Relaxed structures: Mo2S3Se

The amount of Cr in Mo2S3Se was varied, by putting it in place of one Mo atom (next to 3 S and 3 Se) in cells of 24 and 12 atoms. In each cell the atoms and the lattice relaxed.

Mo2S3Se (P3m1), relaxed in LDA (CP2K):
{"group": "P3m1", "cell": {"a": 3.162, "c": 12.177}, "sites": [["Mo", "1a", 0, 0, 0.7536], ["Mo", "1c", "2/3", "1/3", 0.2414], ["S", "1a", 0, 0, 0.1157], ["S", "1c", "2/3", "1/3", 0.6268], ["S", "1c", "2/3", "1/3", 0.8807], ["Se", "1a", 0, 0, 0.3819]]}

Cr substituting for Mo (next to 3 S and 3 Se) in Mo2S3Se (P3m1), 12.5% Cr, relaxed in rev-vdW-DF2 (VASP) (doubtful):
{"group": "P3m1", "cell": {"a": 6.374, "c": 12.475}, "sites": [["Cr", "1a", 0, 0, 0.2432], ["Mo", "1c", "2/3", "1/3", 0.7529], ["Mo", "3d", 0.1667, 0.3333, 0.7528], ["Mo", "3d", 0.5008, 0.0017, 0.2418], ["S", "1a", 0, 0, 0.6277], ["S", "1a", 0, 0, 0.878], ["S", "1c", "2/3", "1/3", 0.1169], ["S", "3d", 0.0001, 0.5, 0.6276], ["S", "3d", 0.0002, 0.5001, 0.8782], ["S", "3d", 0.1608, 0.3215, 0.1223], ["Se", "1c", "2/3", "1/3", 0.3811], ["Se", "3d", 0.1622, 0.3244, 0.3773]]}

Cr substituting for Mo (next to 3 S and 3 Se) in Mo2S3Se (P3m1), 12.5% Cr, relaxed in LDA (CP2K) (doubtful):
{"group": "P3m1", "cell": {"a": 6.295, "c": 12.147}, "sites": [["Cr", "1a", 0, 0, 0.2422], ["Mo", "1c", "2/3", "1/3", 0.7537], ["Mo", "3d", 0.1666, 0.3333, 0.7536], ["Mo", "3d", 0.501, 0.002, 0.2409], ["S", "1a", 0, 0, 0.6261], ["S", "1a", 0, 0, 0.8813], ["S", "1c", "2/3", "1/3", 0.1136], ["S", "3d", 0.0001, 0.5, 0.626], ["S", "3d", 0.0003, 0.5001, 0.8815], ["S", "3d", 0.16, 0.3201, 0.1196], ["Se", "1c", "2/3", "1/3", 0.3829], ["Se", "3d", 0.1615, 0.323, 0.3785]]}
